Relaxed structures: SiBi3O7

One point defect at a time was put into SiBi3O7: O vacancy (1-fold site); O vacancy (3-fold site); Si vacancy. The perfect cell has 44 atoms. Its lattice was held, and the atoms relaxed.

SiBi3O7 (P63), relaxed in r2SCAN:
{"group": "P6_3", "cell": {"a": 8.114, "c": 5.361}, "sites": [["Bi", "6c", 0.0982, 0.3429, 0.0053], ["O", "2b", "1/3", "2/3", 0.2261], ["O", "6c", 0.0845, 0.2426, 0.3786], ["O", "6c", 0.1201, 0.5886, 0.6523], ["Si", "2b", "1/3", "2/3", 0.5309]]}

SiBi3O7 (P63), relaxed in PBEsol:
{"group": "P6_3", "cell": {"a": 8.089, "c": 5.299}, "sites": [["Bi", "6c", 0.1026, 0.345, 0.9992], ["O", "2b", "1/3", "2/3", 0.2207], ["O", "6c", 0.0857, 0.2458, 0.382], ["O", "6c", 0.1187, 0.5864, 0.6568], ["Si", "2b", "1/3", "2/3", 0.531]]}

SiBi3O7 (P63), relaxed in r2SCAN+rVV10:
{"group": "P6_3", "cell": {"a": 8.061, "c": 5.329}, "sites": [["Bi", "6c", 0.1022, 0.3445, 0.0029], ["O", "2b", "1/3", "2/3", 0.2247], ["O", "6c", 0.0858, 0.2437, 0.3802], ["O", "6c", 0.1183, 0.5858, 0.6534], ["Si", "2b", "1/3", "2/3", 0.5313]]}

A neutral O vacancy (1-fold site) in SiBi3O7 (P63), 44-atom cell, relaxed in r2SCAN:
{"group": "P3", "cell": {"a": 8.114, "c": 10.722}, "sites": [["Bi", "3d", 0.0947, 0.3326, 0.5086], ["Bi", "3d", 0.0958, 0.3357, 0.9996], ["Bi", "3d", 0.3404, 0.2267, 0.2503], ["Bi", "3d", 0.3492, 0.2487, 0.7521], ["O", "1b", "1/3", "2/3", 0.6091], ["O", "1c", "2/3", "1/3", 0.365], ["O", "1c", "2/3", "1/3", 0.8623], ["O", "3d", 0.0839, 0.2384, 0.6926], ["O", "3d", 0.0902, 0.2422, 0.188], ["O", "3d", 0.1117, 0.5736, 0.317], ["O", "3d", 0.12, 0.5882, 0.8214], ["O", "3d", 0.2407, 0.152, 0.9384], ["O", "3d", 0.2416, 0.1587, 0.442], ["O", "3d", 0.5289, 0.1202, 0.0738], ["O", "3d", 0.5312, 0.1206, 0.5782], ["Si", "1b", "1/3", "2/3", 0.3053], ["Si", "1b", "1/3", "2/3", 0.7617], ["Si", "1c", "2/3", "1/3", 0.0154], ["Si", "1c", "2/3", "1/3", 0.5162]]}

A neutral O vacancy (1-fold site) in SiBi3O7 (P63), 44-atom cell, relaxed in PBEsol:
{"group": "P3", "cell": {"a": 8.089, "c": 10.597}, "sites": [["Bi", "3d", 0.0988, 0.3341, 0.5062], ["Bi", "3d", 0.0999, 0.3369, 0.9958], ["Bi", "3d", 0.3432, 0.226, 0.2472], ["Bi", "3d", 0.3512, 0.2471, 0.7488], ["O", "1b", "1/3", "2/3", 0.6065], ["O", "1c", "2/3", "1/3", 0.3615], ["O", "1c", "2/3", "1/3", 0.86], ["O", "3d", 0.0843, 0.2409, 0.6947], ["O", "3d", 0.0926, 0.2463, 0.1887], ["O", "3d", 0.1095, 0.5712, 0.3199], ["O", "3d", 0.1186, 0.5861, 0.8236], ["O", "3d", 0.2437, 0.1549, 0.9397], ["O", "3d", 0.2455, 0.1611, 0.4436], ["O", "3d", 0.5301, 0.1185, 0.0765], ["O", "3d", 0.532, 0.1192, 0.5798], ["Si", "1b", "1/3", "2/3", 0.3058], ["Si", "1b", "1/3", "2/3", 0.7618], ["Si", "1c", "2/3", "1/3", 0.0158], ["Si", "1c", "2/3", "1/3", 0.5156]]}

A neutral O vacancy (1-fold site) in SiBi3O7 (P63), 44-atom cell, relaxed in r2SCAN+rVV10:
{"group": "P3", "cell": {"a": 8.061, "c": 10.659}, "sites": [["Bi", "3d", 0.0995, 0.3349, 0.5074], ["Bi", "3d", 0.1011, 0.3385, 0.9995], ["Bi", "3d", 0.3426, 0.2247, 0.2498], ["Bi", "3d", 0.3499, 0.2459, 0.7511], ["O", "1b", "1/3", "2/3", 0.6092], ["O", "1c", "2/3", "1/3", 0.3654], ["O", "1c", "2/3", "1/3", 0.8608], ["O", "3d", 0.0846, 0.2391, 0.6934], ["O", "3d", 0.0922, 0.2426, 0.1889], ["O", "3d", 0.1101, 0.5712, 0.3153], ["O", "3d", 0.1182, 0.5861, 0.8223], ["O", "3d", 0.2412, 0.1504, 0.9391], ["O", "3d", 0.2436, 0.1587, 0.4433], ["O", "3d", 0.5306, 0.118, 0.0734], ["O", "3d", 0.5328, 0.1185, 0.5797], ["Si", "1b", "1/3", "2/3", 0.3019], ["Si", "1b", "1/3", "2/3", 0.7623], ["Si", "1c", "2/3", "1/3", 0.015], ["Si", "1c", "2/3", "1/3", 0.5174]]}

A neutral O vacancy (3-fold site) in SiBi3O7 (P63), 44-atom cell, relaxed in r2SCAN:
43
Lattice="8.1142 0 0 -4.0571 7.0271 0 0 0 10.722" pbc="T T T"
Bi 2.259 5.333 0.037
Bi -1.698 6.38 0.027
Si 4.042 2.374 0.157
O 5.476 2.953 0.72
O 2.9 3.354 0.821
O 3.805 0.916 0.906
O 0.063 4.753 1.167
O 2.764 6.043 2.003
O -2.488 6.512 2.015
Bi 4.652 4.708 2.665
Bi 5.656 0.675 2.752
Bi 2.025 1.783 2.826
Si 0.022 4.714 2.791
O 1.191 3.757 3.439
O -1.382 4.113 3.373
O 0.219 6.226 3.432
O 3.918 2.23 3.904
O 6.481 0.571 4.733
O 1.372 1.07 4.73
O 4.339 5.291 4.722
Bi -0.586 2.405 5.42
Bi 2.271 5.31 5.391
Bi -1.711 6.264 5.429
Si 4.014 2.289 5.563
O 5.447 2.858 6.093
O 3.802 0.798 6.217
O 2.853 3.253 6.207
O -0.03 4.601 6.641
O -0.3 1.661 7.408
O 2.742 5.865 7.419
O -2.41 6.389 7.453
Bi 5.724 0.669 8.026
Bi 1.822 1.673 8.062
Bi 4.565 4.633 8.077
Si 0.045 4.62 8.257
O 1.237 3.687 8.907
O 0.232 6.131 8.883
O -1.311 3.967 8.989
O 3.985 2.289 9.249
O 6.494 0.725 9.987
O 1.352 1.102 10.041
O 4.364 5.372 10.07
Bi -0.661 2.552 10.584

A neutral O vacancy (3-fold site) in SiBi3O7 (P63), 44-atom cell, relaxed in PBEsol:
43
Lattice="8.0891 0 0 -4.0446 7.0054 0 0 0 10.5973" pbc="T T T"
Si 4.07 2.374 0.178
O 5.502 2.948 0.781
O 3.818 0.909 0.937
O 2.91 3.344 0.852
O 0.042 4.707 1.136
O 2.758 6.014 1.993
O -2.459 6.491 2.017
Bi 4.614 4.676 2.605
Bi 5.628 0.694 2.695
Bi 2.024 1.765 2.717
Si 0.012 4.689 2.769
O 1.195 3.743 3.427
O -1.385 4.072 3.385
O 0.203 6.208 3.414
O 3.925 2.239 3.818
O 6.434 0.58 4.708
O 1.359 1.092 4.665
O 4.321 5.25 4.679
Bi -0.56 2.405 5.333
Bi 2.229 5.302 5.31
Bi -1.723 6.234 5.322
Si 3.998 2.289 5.488
O 3.794 0.79 6.149
O 5.427 2.872 6.057
O 2.819 3.242 6.143
O -0.016 4.607 6.508
O -0.3 1.677 7.344
O 2.692 5.83 7.357
O -2.397 6.35 7.365
Bi 5.701 0.699 7.915
Bi 1.836 1.643 7.945
Bi 4.545 4.578 7.954
Si 0.03 4.627 8.138
O 1.196 3.673 8.83
O 0.21 6.137 8.787
O -1.345 3.976 8.853
O 4.018 2.298 9.137
O 6.457 0.708 9.908
O 1.363 1.122 9.966
O 4.369 5.324 9.971
Bi -0.588 2.547 10.425
Bi 2.249 5.351 10.591
Bi -1.695 6.321 10.596

A neutral O vacancy (3-fold site) in SiBi3O7 (P63), 44-atom cell, relaxed in r2SCAN+rVV10:
43
Lattice="8.0608 0 0 -4.0304 6.9809 0 0 0 10.6588" pbc="T T T"
Bi 2.23 5.324 0.021
Bi -1.689 6.302 0.013
Si 4.015 2.36 0.158
O 5.442 2.949 0.722
O 2.863 3.328 0.819
O 3.788 0.902 0.911
O 0.061 4.742 1.146
O 2.738 6.012 1.994
O -2.472 6.455 2.005
Bi 4.59 4.658 2.644
Bi 5.624 0.706 2.73
Bi 1.997 1.754 2.774
Si 0.022 4.696 2.772
O -1.373 4.069 3.347
O 1.202 3.752 3.414
O 0.202 6.211 3.41
O 3.887 2.215 3.866
O 6.427 0.575 4.723
O 1.359 1.055 4.692
O 4.292 5.244 4.708
Bi -0.557 2.404 5.375
Bi 2.225 5.295 5.355
Bi -1.705 6.201 5.379
Si 3.983 2.272 5.525
O 5.41 2.856 6.055
O 3.777 0.783 6.182
O 2.809 3.219 6.181
O -0.026 4.567 6.605
O -0.272 1.657 7.367
O 2.718 5.828 7.387
O -2.383 6.348 7.418
Bi 5.697 0.696 7.977
Bi 1.833 1.647 8.001
Bi 4.52 4.591 8.011
Si 0.055 4.584 8.219
O 0.225 6.098 8.845
O 1.265 3.668 8.865
O -1.287 3.913 8.955
O 3.961 2.27 9.186
O 6.452 0.715 9.955
O 1.35 1.091 9.98
O 4.335 5.328 10.014
Bi -0.62 2.52 10.556

A neutral Si vacancy in SiBi3O7 (P63), 44-atom cell, relaxed in r2SCAN:
43
Lattice="8.1142 0 0 -4.0571 7.0271 0 0 0 10.722" pbc="T T T"
Bi -0.69 2.566 0.026
Bi 2.297 5.346 0.032
Si 4.017 2.355 0.122
O -0.205 4.494 0.647
O 5.447 2.926 0.727
O 3.684 0.901 0.807
O 2.97 3.418 0.812
O -0.413 1.771 1.964
O -2.36 6.383 1.968
O 2.783 5.874 2.09
Bi 1.769 1.513 2.561
Bi 5.84 0.715 2.695
Bi 4.557 4.646 2.712
O 4.035 2.289 3.929
O 1.022 3.331 4.324
O -1.639 4.446 4.334
O 0.666 6.215 4.335
O 1.611 0.565 4.47
O 6.834 1.028 4.517
O 3.841 5.221 4.628
Bi -0.728 2.772 5.341
Bi 1.994 4.95 5.351
Bi -1.267 6.248 5.359
Si 4.034 2.296 5.529
O 5.418 2.851 6.248
O 3.852 0.833 6.281
O 2.853 3.176 6.295
O 0.024 4.688 6.577
O -0.164 1.901 7.096
O 2.614 5.925 7.088
O -2.295 6.173 7.13
Bi 4.481 4.659 7.913
Bi 5.702 0.768 8.006
Bi 1.808 1.784 8.144
Si 0.091 4.671 8.258
O 1.433 3.858 8.678
O 0.251 6.2 8.79
O -1.244 3.945 8.879
O 3.984 2.307 9.215
O 4.308 5.469 9.9
O 6.484 0.82 10.04
O 1.064 1.59 10.197
Bi -1.589 6.162 10.697

A neutral Si vacancy in SiBi3O7 (P63), 44-atom cell, relaxed in PBEsol:
43
Lattice="8.0891 0 0 -4.0446 7.0054 0 0 0 10.5973" pbc="T T T"
Bi -0.652 2.549 0.029
Bi 2.239 5.329 0.021
Si 4.022 2.355 0.121
O -0.14 4.486 0.615
O 5.445 2.946 0.749
O 3.706 0.89 0.811
O 2.945 3.395 0.826
O -0.404 1.795 1.989
O -2.325 6.36 1.983
O 2.717 5.828 2.102
Bi 1.792 1.542 2.516
Bi 5.784 0.722 2.64
Bi 4.54 4.618 2.647
O 4.025 2.288 3.834
O 1.036 3.33 4.204
O -1.639 4.418 4.224
O 0.635 6.204 4.219
O 1.601 0.658 4.473
O 6.741 0.984 4.517
O 3.895 5.167 4.621
Bi -0.708 2.749 5.247
Bi 1.995 4.965 5.254
Bi -1.293 6.227 5.274
Si 4.02 2.296 5.448
O 3.863 0.824 6.21
O 5.402 2.865 6.184
O 2.819 3.158 6.221
O 0.021 4.666 6.473
O -0.182 1.889 7.04
O 2.59 5.905 7.023
O -2.275 6.18 7.086
Bi 4.472 4.619 7.826
Bi 5.704 0.788 7.883
Bi 1.823 1.75 8.017
Si 0.077 4.66 8.166
O 1.409 3.829 8.619
O 0.24 6.195 8.703
O -1.284 3.942 8.774
O 3.992 2.321 9.08
O 4.305 5.434 9.819
O 6.453 0.807 9.957
O 1.107 1.509 10.103
Bi -1.613 6.15 10.553

A neutral Si vacancy in SiBi3O7 (P63), 44-atom cell, relaxed in r2SCAN+rVV10:
43
Lattice="8.0608 0 0 -4.0304 6.9809 0 0 0 10.6588" pbc="T T T"
Bi -0.662 2.549 0.034
Bi 2.245 5.321 0.041
Si 4 2.349 0.116
O -0.17 4.47 0.649
O 5.42 2.939 0.72
O 3.692 0.888 0.792
O 2.933 3.389 0.806
O -0.41 1.778 1.985
O -2.328 6.348 1.982
O 2.739 5.819 2.11
Bi 1.766 1.541 2.555
Bi 5.771 0.71 2.672
Bi 4.539 4.607 2.683
O 4.003 2.271 3.891
O 1.026 3.32 4.254
O -1.621 4.403 4.272
O 0.636 6.175 4.272
O 1.577 0.611 4.478
O 6.744 0.986 4.521
O 3.863 5.172 4.629
Bi -0.707 2.735 5.29
Bi 1.989 4.942 5.296
Bi -1.288 6.202 5.315
Si 4.006 2.282 5.493
O 3.839 0.815 6.241
O 5.387 2.849 6.207
O 2.812 3.149 6.251
O 0.025 4.646 6.52
O 2.588 5.893 7.047
O -0.158 1.874 7.056
O -2.28 6.133 7.103
Bi 4.435 4.614 7.879
Bi 5.678 0.783 7.951
Bi 1.812 1.744 8.085
Si 0.089 4.636 8.203
O 1.426 3.822 8.64
O 0.241 6.166 8.733
O -1.243 3.904 8.827
O 3.971 2.305 9.145
O 4.271 5.435 9.859
O 6.444 0.815 10.002
O 1.084 1.539 10.155
Bi -1.595 6.137 10.633
